Relaxed structures from a DFT study of interstitial Li in BN (F-43m)

They can include metastable forms and reference structures, such as a clean host or a free molecule. Learned potentials proposed many of the starting structures, and made any amorphous part.

A periodic cell (B64LiN64, net moment 1 μB), relaxed in DD-RSH-CAM:
129
Lattice="-7.2194 0 7.2194 0 7.2194 7.2194 -7.2194 7.2194 0" pbc="T T T"
B -0.017 0.015 0.018
B -1.804 1.806 0.003
B -3.593 3.597 0.018
B -5.415 5.416 0.095
B -1.805 0.005 1.806
B -3.607 1.805 1.807
B -0.002 1.806 1.807
B -5.411 3.605 1.815
B -1.805 3.608 1.806
B -7.226 5.42 1.817
B -3.603 5.412 1.817
B -5.417 7.227 1.816
N -2.708 2.708 2.706
N -4.511 4.511 2.709
N -6.318 6.32 2.709
N -8.122 8.123 2.707
B -3.593 0.015 3.595
B -5.412 1.814 3.605
B -1.804 1.806 3.609
B -7.217 3.613 3.613
B -3.61 3.609 3.611
B -0.017 3.597 3.593
B -9.014 5.421 3.605
B -5.415 5.416 3.612
B -1.816 5.411 3.605
B -7.218 7.223 3.611
B -3.612 7.219 3.614
B -5.417 9.018 3.605
N -4.511 2.708 4.51
N -6.316 4.514 4.512
N -2.71 4.511 4.511
N -8.119 6.321 4.51
N -4.514 6.317 4.513
N -9.923 8.126 4.507
N -6.317 8.124 4.511
N -8.125 9.926 4.507
B -5.415 0.087 5.416
B -7.225 1.814 5.419
B -3.604 1.812 5.413
B -9.013 3.605 5.42
B -5.414 3.611 5.415
B -1.814 3.604 5.413
B -10.734 5.415 5.416
B -7.217 5.417 5.415
B -3.613 5.415 5.416
B -0.095 5.417 5.415
B -9.015 7.227 5.413
B -5.414 7.22 5.416
B -1.816 7.226 5.42
B -7.226 9.018 5.413
B -3.603 9.017 5.418
B -5.413 10.744 5.416
N -6.318 2.709 6.318
N -8.118 4.513 6.317
N -4.514 4.513 6.315
N -9.91 6.321 6.321
N -6.315 6.318 6.315
N -2.711 6.318 6.318
N -11.729 8.134 6.319
N -8.121 8.122 6.315
N -4.511 8.124 6.317
N -9.928 9.927 6.315
N -6.32 9.917 6.318
N -8.137 11.729 6.32
B -5.418 1.813 7.226
B -7.22 3.61 7.22
B -3.612 3.612 7.219
B -9.014 5.411 7.228
B -5.414 5.416 7.218
B -1.815 5.419 7.227
B -10.826 7.222 7.224
B -7.216 7.219 7.218
B -3.61 7.221 7.22
B -9.024 9.026 7.219
B -5.412 9.019 7.226
B -7.223 10.828 7.224
N -8.122 2.707 8.121
N -9.923 4.511 8.126
N -6.318 4.512 8.117
N -11.727 6.322 8.137
N -8.12 6.317 8.12
N -4.511 6.32 8.118
N -13.54 8.125 8.125
N -9.926 8.122 8.121
N -6.316 8.124 8.12
N -2.708 8.124 8.12
N -11.733 9.928 8.119
N -8.121 9.928 8.121
N -4.508 9.924 8.125
N -9.927 11.733 8.12
N -6.322 11.729 8.137
N -8.126 13.54 8.126
B -5.418 3.605 9.015
B -7.226 5.411 9.015
B -3.603 5.42 9.015
B -9.024 7.218 9.025
B -5.411 7.227 9.015
B -10.83 9.026 9.024
B -7.219 9.025 9.026
B -9.024 10.832 9.026
N -8.127 4.511 9.92
N -9.927 6.318 9.927
N -6.321 6.322 9.909
N -11.731 8.124 9.927
N -8.122 8.121 9.927
N -4.509 8.125 9.922
N -13.539 9.925 9.922
N -9.927 9.929 9.926
N -6.316 9.928 9.926
N -11.727 11.729 9.909
N -8.121 11.734 9.927
N -9.921 13.541 9.92
B -5.415 5.415 10.736
B -7.223 7.221 10.827
B -9.024 9.026 10.831
B -10.825 10.829 10.827
N -8.139 6.322 11.726
N -9.927 8.123 11.73
N -6.321 8.134 11.727
N -11.727 9.916 11.727
N -8.121 9.928 11.732
N -13.565 11.708 11.702
N -9.91 11.728 11.726
N -11.703 13.56 11.702
Li -12.634 12.635 12.633
N -8.126 8.125 13.538
N -9.923 9.925 13.538
N -11.701 11.708 13.564
N -13.567 13.562 13.565
